Relaxed structures: Zr2Sn3S5Se5

In Zr2Sn3S5Se5, one S atom in 10 (site 1 of 5) was replaced by P or Cl. All runs used one cell of 30 atoms, in which the atoms and the lattice relaxed.

Zr2Sn3S5Se5 (P1), relaxed in r2SCAN+D3(BJ):
30
Lattice="0.0656 -3.7335 6.0951 -0.0656 -3.7337 -6.0952 16.314 1.8667 0.1769" pbc="T T T"
S 2.095 -3.734 -4.654
Se 11.889 -1.867 -4.395
S 1.065 -5.6 -1.465
Se 4.352 -3.733 -1.54
S 1.065 -1.867 -1.465
Se 14.144 -1.867 -1.415
S 7.562 -5.6 -1.346
S 10.893 -3.734 -1.346
S 7.562 -1.867 -1.345
S 10.893 0 -1.346
Zr 9.759 -5.601 -0.062
Zr 9.759 -1.867 -0.062
Zr 3.181 -5.602 -0.012
Sn 0.023 -3.733 -0.01
Zr 3.181 -1.868 -0.012
Sn 6.545 -3.733 0.151
Sn 13.101 -3.734 0.211
Sn 6.545 0 0.151
Sn 13.101 0 0.212
S 2.16 -3.733 1.441
S 15.295 -3.734 1.61
S 15.295 0 1.611
Se 5.386 -5.6 1.659
Se 8.776 -3.734 1.658
Se 5.386 -1.867 1.659
Se 11.955 -1.867 1.7
Se 8.776 0 1.658
Se 4.418 -3.733 4.555
Se 14.21 -1.867 4.68
Sn 0.089 -3.733 6.086

Zr2Sn3S5Se5 (P1), relaxed in rVV10:
30
Lattice="0.0914 -3.7984 5.9755 -0.0921 -3.7998 -5.9764 16.7319 1.9011 0.2391" pbc="T T T"
S 2.143 -3.8 -4.525
Se 12.12 -1.9 -4.22
S 1.116 -5.697 -1.488
Se 4.451 -3.799 -1.531
S 1.116 -1.898 -1.487
Se 14.513 -1.898 -1.401
S 7.773 -5.698 -1.33
S 11.143 -3.798 -1.335
S 7.773 -1.899 -1.33
S 11.143 0.001 -1.334
Zr 9.997 -5.697 -0.086
Zr 9.998 -1.898 -0.086
Zr 3.239 -5.7 -0.023
Sn 0.03 -3.799 -0.007
Zr 3.24 -1.901 -0.022
Sn 6.752 -3.798 0.237
Sn 6.752 0.001 0.238
Sn 13.454 -3.798 0.285
Sn 13.454 0.001 0.285
S 2.234 -3.8 1.451
Se 5.466 -5.698 1.712
Se 9.046 -3.798 1.711
S 15.691 -3.797 1.715
Se 5.467 -1.899 1.712
Se 9.046 0.001 1.711
S 15.691 0.002 1.715
Se 12.211 -1.899 1.756
Se 4.543 -3.799 4.445
Se 14.605 -1.897 4.575
Sn 0.122 -3.798 5.969

Zr2Sn3S5Se5 (P1), relaxed in r2SCAN+rVV10:
30
Lattice="0.0661 -3.736 6.1055 -0.0661 -3.7359 -6.1055 16.3218 1.868 0.1784" pbc="T T T"
S 2.096 -3.736 -4.661
Se 11.894 -1.868 -4.403
S 1.066 -5.604 -1.466
Se 4.354 -3.736 -1.542
S 1.066 -1.868 -1.466
Se 14.151 -1.868 -1.416
S 7.566 -5.604 -1.348
S 10.899 -3.736 -1.348
S 7.566 -1.868 -1.348
S 10.899 0 -1.348
Zr 9.764 -5.604 -0.061
Zr 9.764 -1.868 -0.061
Zr 3.183 -5.605 -0.01
Sn 0.023 -3.736 -0.009
Zr 3.183 -1.869 -0.01
Sn 6.548 -3.736 0.151
Sn 13.107 -3.736 0.213
Sn 6.548 0 0.151
Sn 13.107 0 0.213
S 2.162 -3.736 1.445
S 15.302 -3.736 1.615
S 15.302 0 1.615
Se 5.389 -5.604 1.662
Se 8.781 -3.736 1.661
Se 5.389 -1.868 1.662
Se 11.96 -1.868 1.703
Se 8.781 0 1.661
Se 4.42 -3.736 4.564
Se 14.217 -1.868 4.69
Sn 0.089 -3.736 6.096

P substituting for S (site 1 of 5) in Zr2Sn3S5Se5 (P1), 1 in 10, relaxed in r2SCAN+D3(BJ):
30
Lattice="0.1625 -3.7522 5.9364 -0.1623 -3.7509 -5.9356 16.4298 1.8754 0.452" pbc="T T T"
Sn -0.157 -3.752 -5.855
S 2.031 -3.756 -4.355
Se 11.823 -1.845 -4.152
Se 4.389 -3.762 -1.365
S 1.146 -1.876 -1.371
S 1.098 -5.628 -1.306
S 10.97 -3.753 -1.256
Se 14.311 -1.892 -1.252
S 7.607 -5.627 -1.236
S 7.614 -1.876 -1.246
S 11.003 0 -1.224
Zr 9.827 -5.628 0.005
Zr 9.823 -1.876 0.001
Sn 0.006 -3.751 0.081
Zr 3.168 -1.876 0.138
Zr 3.212 -5.627 0.202
Sn 13.2 -3.751 0.315
Sn 6.602 -3.75 0.259
Sn 6.6 -0.002 0.252
Sn 13.194 0 0.386
S 2.193 -3.747 1.581
Se 8.843 -3.751 1.728
Se 8.847 -0.001 1.725
Se 5.453 -5.63 1.779
Se 5.443 -1.874 1.751
Se 11.985 -1.906 1.782
S 15.299 -3.752 1.871
P 15.304 0 1.915
Se 4.548 -3.742 4.568
Se 14.472 -1.86 4.684

P substituting for S (site 1 of 5) in Zr2Sn3S5Se5 (P1), 1 in 10, relaxed in rVV10:
30
Lattice="0.1873 -3.8044 5.8919 -0.1891 -3.801 -5.8898 16.9076 1.9053 0.5067" pbc="T T T"
Sn -0.187 -3.819 -5.832
S 2.118 -3.803 -4.299
Se 12.081 -1.887 -4.058
Se 4.502 -3.815 -1.379
S 1.229 -1.895 -1.425
S 1.151 -5.706 -1.32
S 7.842 -1.914 -1.259
S 11.109 0.002 -1.31
S 7.835 -5.69 -1.249
S 11.257 -3.803 -1.235
Se 14.666 -1.879 -1.216
Zr 10.1 -5.722 -0.026
Zr 10.095 -1.882 -0.032
Zr 3.237 -1.895 0.131
Zr 3.284 -5.69 0.22
Sn 6.8 -3.801 0.288
Sn 6.823 0.001 0.277
Sn 13.603 -3.804 0.406
Sn 16.901 -1.883 0.541
Sn 13.769 0 0.655
S 2.332 -3.785 1.602
Se 5.569 -5.713 1.819
Se 9.087 -3.801 1.752
Se 5.555 -1.888 1.782
Se 12.269 -1.914 1.828
Se 9.131 0 1.777
S 15.753 -3.797 1.962
P 15.921 -0.005 2.138
Se 4.711 -3.784 4.519
Se 14.856 -1.928 4.683

P substituting for S (site 1 of 5) in Zr2Sn3S5Se5 (P1), 1 in 10, relaxed in r2SCAN+rVV10:
30
Lattice="0.1833 -3.7609 5.9373 -0.1829 -3.7568 -5.9347 16.4231 1.8785 0.5089" pbc="T T T"
Sn -0.166 -3.75 -5.826
S 1.995 -3.759 -4.302
Se 11.791 -1.846 -4.142
S 1.116 -5.639 -1.27
Se 4.365 -3.768 -1.327
S 1.151 -1.88 -1.323
S 7.595 -5.639 -1.227
S 10.979 -3.761 -1.25
S 7.603 -1.881 -1.238
Se 14.339 -1.9 -1.216
S 11.005 -0.001 -1.223
Zr 9.818 -5.64 0.006
Zr 9.814 -1.882 0.001
Sn 0.018 -3.764 0.111
Zr 3.178 -1.878 0.203
Zr 3.224 -5.638 0.263
Sn 6.589 -3.757 0.272
Sn 13.192 -3.76 0.33
Sn 6.59 -0.003 0.265
Sn 13.174 0 0.401
S 2.179 -3.755 1.634
Se 8.845 -3.759 1.729
Se 8.851 -0.001 1.726
Se 5.47 -5.641 1.816
Se 5.46 -1.877 1.788
Se 11.975 -1.911 1.792
S 15.27 -3.759 1.932
P 15.262 0.001 1.974
Se 4.546 -3.752 4.607
Se 14.519 -1.864 4.721

Cl substituting for S (site 1 of 5) in Zr2Sn3S5Se5 (P1), 1 in 10, relaxed in r2SCAN+D3(BJ):
30
Lattice="0.0232 -3.73 6.1 -0.0234 -3.7293 -6.0995 16.4468 1.8651 0.0511" pbc="T T T"
S 2.075 -3.723 -4.658
Se 12.047 -1.889 -4.519
S 1.164 -5.595 -1.53
Se 4.323 -3.725 -1.528
Se 14.299 -1.844 -1.525
S 10.922 0.001 -1.515
S 7.645 -5.595 -1.394
S 11.016 -3.728 -1.409
S 1.087 -1.865 -1.411
S 7.646 -1.864 -1.394
Zr 9.815 -5.571 -0.122
Sn 0.089 -3.805 -0.104
Zr 9.817 -1.884 -0.118
Sn 12.999 0 -0.074
Zr 3.272 -5.599 0.079
Sn 6.575 -3.727 0.086
Sn 13.198 -3.729 0.092
Zr 3.283 -1.863 0.08
Sn 6.605 -0.002 0.116
S 2.103 -3.737 1.443
S 15.428 -3.73 1.444
Cl 15.418 0.001 1.531
Se 8.852 -3.729 1.584
Se 12.071 -1.84 1.582
Se 8.889 0.001 1.587
Se 5.424 -5.59 1.669
Se 5.423 -1.868 1.683
Se 4.361 -3.736 4.585
Se 14.321 -1.886 4.573
Sn 0.109 -3.655 5.992

Cl substituting for S (site 1 of 5) in Zr2Sn3S5Se5 (P1), 1 in 10, relaxed in rVV10:
30
Lattice="0.0288 -3.7998 6.0256 -0.0287 -3.7983 -6.0247 16.7783 1.8993 0.0638" pbc="T T T"
S 2.144 -3.794 -4.574
Se 12.241 -1.92 -4.404
S 1.21 -5.698 -1.555
Se 4.388 -3.796 -1.556
Se 14.588 -1.882 -1.551
S 11.126 0 -1.527
S 7.815 -5.706 -1.417
S 11.21 -3.798 -1.421
S 1.137 -1.901 -1.437
S 7.815 -1.892 -1.417
Zr 9.999 -5.671 -0.16
Zr 10.002 -1.926 -0.158
Sn 0.103 -3.875 -0.105
Sn 13.258 0 -0.055
Zr 3.319 -5.706 0.07
Sn 6.715 -3.796 0.117
Sn 13.479 -3.798 0.136
Zr 3.346 -1.894 0.059
Sn 6.763 -0.003 0.173
S 2.18 -3.805 1.455
S 15.755 -3.801 1.507
Se 9.062 -3.798 1.604
Se 12.269 -1.877 1.623
Se 9.114 0.001 1.616
Cl 15.726 0 1.592
Se 5.495 -5.692 1.714
Se 5.493 -1.906 1.731
Se 4.436 -3.804 4.49
Se 14.612 -1.919 4.47
Sn 0.125 -3.724 5.912

Cl substituting for S (site 1 of 5) in Zr2Sn3S5Se5 (P1), 1 in 10, relaxed in r2SCAN+rVV10:
30
Lattice="0.0226 -3.7321 6.1084 -0.0231 -3.7301 -6.1071 16.4539 1.8666 0.0497" pbc="T T T"
S 2.074 -3.724 -4.657
Se 12.051 -1.887 -4.53
S 1.166 -5.597 -1.528
Se 4.321 -3.727 -1.524
Se 14.307 -1.845 -1.53
S 10.928 0.002 -1.523
S 7.646 -5.597 -1.399
S 11.022 -3.729 -1.417
S 1.09 -1.866 -1.409
S 7.647 -1.865 -1.4
Zr 9.819 -5.573 -0.127
Sn 0.089 -3.806 -0.103
Zr 9.822 -1.883 -0.125
Sn 13.006 0.001 -0.078
Zr 3.272 -5.601 0.088
Sn 6.578 -3.728 0.086
Sn 13.203 -3.73 0.087
Zr 3.285 -1.864 0.09
Sn 6.607 -0.002 0.114
S 15.432 -3.73 1.445
S 2.101 -3.739 1.452
Cl 15.421 0.003 1.532
Se 8.858 -3.729 1.581
Se 12.075 -1.841 1.579
Se 8.895 0.003 1.584
Se 5.429 -5.592 1.674
Se 5.429 -1.868 1.688
Se 4.359 -3.739 4.597
Se 14.328 -1.888 4.576
Sn 0.108 -3.657 6.002
